Crystal record: Cu3TaAs2I2 (Imm2)

Cu3TaAs2I2 was modelled from Cu3TaAs2I2 (Cmm2; itself made from Cu3VTe4 by substitution) by rearranging the As and I atoms into a pattern of space group Imm2.

Method
We optimised the atoms and lattice with plane-wave PBEsol in VASP, keeping the symmetry. We then ran r2SCAN (VASP) on the result. For comparison we relaxed it with the machine-learned potential PET-OMat-S.

Computing times, on virtual CPUs of a shared server
Method | k-points | One run
PBEsol (VASP) | 5×5×5 | 2.4 min on 12 CPUs
r2SCAN (VASP) | 5×5×5 | 7.3 min on 16 CPUs
HSE06 (VASP) | 3×3×3 | 20 min on 16 CPUs
PET-OMat-S | n/a | under 1 s on 1 CPU
One run is the wall time to compute the 16-atom cell from scratch, at fixed geometry with those k-points, plus any analysis of its bands, orbitals and charges, which differs between methods.

An atom moved by 0.9 Å as the cell relaxed, so its bonds may not be those that it was built with. The cell's proportions changed by 38% as it relaxed. A machine-learned potential finds that this structure, once disturbed, distorts and gains at least 138 meV per atom. The density of states is a broadened average over interpolated bands, and can be 20% or more from the value at the Fermi level itself. The formation energy's elemental references include the I2 molecule.

Structure
data_Cu3TaAs2I2
_symmetry_space_group_name_H-M 'Imm2'
_symmetry_Int_Tables_number 44
_cell_length_a 6.872
_cell_length_b 8.246
_cell_length_c 13.624
_cell_angle_alpha 90
_cell_angle_beta 90
_cell_angle_gamma 90
loop_
_atom_site_label
_atom_site_fract_x
_atom_site_fract_y
_atom_site_fract_z
Cu1 0.2035 0.2679 0.0067
Cu2 0 0 0.6979
Cu3 0 0 0.3017
As1 0 0.2497 0.3998
I1 0 0.2207 0.8347
As2 0.2993 0 0.6126
I2 0.2476 0 0.1435
Ta1 0 0 0.991
Ta2 0 0 0.5014

Properties
Property | Method and value
Formation energy (eV/atom) | PBEsol gives 0.099, PET-OMat-S gives 0.108
Volume per atom (Å³) | PBEsol gives 24.13, PET-OMat-S gives 25.86
Density of states within 0.4 eV of E_F (states/eV per atom) | PBEsol gives 0.46, r2SCAN gives 0.41

It has no band gap in PBEsol.

Stability
At 0 K, PET-OMat-S finds it unstable, with imaginary vibration at the zone centre (down to 34i cm⁻¹). In PBEsol another ordering, of space group Cmm2, lies 185 meV/atom lower.